HfSn3S3Se5 (Pm)

HfSn3S3Se5 was modelled from ZrSn3S3Se5 (Pm; itself made from SnSe2 by substitution) by replacing Zr by Hf.

How was it computed?
We optimised the atoms and lattice with plane-wave PBE+D3(BJ) in VASP, keeping the symmetry. We then ran the hybrid HSE06 (VASP) on the result. For comparison we relaxed it with the machine-learned potential PET-OMat-S+D3(BJ).

Computing times, on virtual CPUs of a shared server
Method | k-points | One run
PBE+D3(BJ) (VASP) | 4×7×2 | 2.9 min on 1 CPU
HSE06 (VASP) | 2×4×1 | 5.4 min on 1 CPU
PET-OMat-S+D3(BJ) | n/a | under 1 s on 1 CPU
One run is the wall time to compute the 12-atom cell from scratch, at fixed geometry with those k-points, plus any analysis of its bands, orbitals and charges, which differs between methods.

The HSE06 k-mesh misses a band edge, which was reached by a step of 0.34 eV along the PBE+D3(BJ) bands. The formation energy's elemental references include the S8 molecule.

Where are the atoms?
data_HfSn3S3Se5
_symmetry_space_group_name_H-M 'Pm'
_symmetry_Int_Tables_number 6
_cell_length_a 6.543
_cell_length_b 3.744
_cell_length_c 11.911
_cell_angle_alpha 90
_cell_angle_beta 90.93
_cell_angle_gamma 90
loop_
_atom_site_label
_atom_site_fract_x
_atom_site_fract_y
_atom_site_fract_z
S1 0.1716 0.5 0.1285
S2 0.6643 0 0.1249
S3 0.3268 0 0.3729
Se1 0.1687 0.5 0.6311
Se2 0.8523 0.5 0.8757
Se3 0.8278 0.5 0.3584
Se4 0.6692 0 0.63
Se5 0.3146 0 0.8719
Hf1 0.9999 0 0.0226
Sn1 0.9995 0 0.4948
Sn2 0.5091 0.5 0.9949
Sn3 0.4962 0.5 0.4943

What is known of its stability?
At 0 K, PET-OMat-S+D3(BJ) finds no imaginary vibration in a supercell of 48 atoms.

What does the calculation predict?
Property | PBE+D3(BJ) | HSE06 | PET-OMat-S+D3(BJ)
Band gap (eV) | 0.00 | 0.27 | n/a
Formation energy (eV/atom) | −0.660 | n/a | −0.675
Volume per atom (Å³) | 24.31 | n/a | 24.35
Bulk modulus (GPa) | n/a | n/a | 34

It has no band gap in PBE+D3(BJ).